Tetragonal Mn4NiSb2 from first principles

The starting structure is that of Ti4NiBi2 (I4/mcm), with Ti replaced by Mn, and Bi replaced by Sb.

VASP relaxed the atoms and the lattice in PBE, with PBE PAW potentials (Mn_pv, Ni_pv, Sb), a 520 eV cutoff, Gaussian smearing of 0.1 eV and 6×6×6 k-points along the computed cell's own vectors. The spins are collinear and spin–orbit coupling is left out, so no moment has an orbital part. An atom's moment is the part within a sphere round it, so the atoms' moments needn't add up to the cell's. In a test, such moments on V to Ni lay typically 0.2 to 0.4 μB from measured ordered moments. In a test, a search of spin orders like the one below ended with antiparallel spins for three in four known antiferromagnets, and with parallel ones for seven in eight ferromagnets.

Computing times, on virtual CPUs of a shared Intel Xeon server
Method | k-points | Work | Runs | Total CPU time
PBE (VASP) | 6×6×6 | 1 cell of 14 atoms, relaxed | 7 | 12 h
A total includes any relaxation, mostly from another method's geometry, and further runs for band edges, spin states, other properties or references, whose cells and meshes can differ.

The PBE formation energy is against the pure elements, each relaxed by the same method, and has no fitted corrections. In a test on known compounds, such values lay typically 0.05 eV per atom from measured enthalpies, and over 0.18 in one case of ten.

Net spin moment of the 14-atom cell: PBE gives 27.54 μB
Formation energy: PBE gives 0.073 eV/atom
Volume: PBE gives 16.76 Å³ per atom

In PBE the state given has parallel spins, and no gap or one of under 0.1 eV. Its spins started with sizes of 4 μB on Mn and 1.5 μB on Ni. The crystal was first relaxed from a start with parallel spins, and two other patterns of signs were then tried at that geometry. The first state is the one given. The nearest other had antiparallel spins that cancel, and lay 14 meV per atom of Mn or Ni above it. An order that wasn't tried may lie lower. The relaxation kept the symmetry of the atoms and their starting spins. Any distortions of under 0.02 Å were then averaged out.

As the formation energy is positive, the crystal is unstable against its elements in this method.

The crystal is tetragonal, I4/mcm (No. 140), with a = 10.017 Å, c = 4.678 Å. These and the sites are of the conventional cell, and the computed one has 14 atoms.

Element | Site | Position | Spin moment in PBE (μB)
Mn | 16k | 0.2026, 0.0855, 0 | 3.26
Ni | 4a | 0, 0, 1/4 | 0.82
Sb | 8h | 0.1440, 0.3560, 0 | −0.14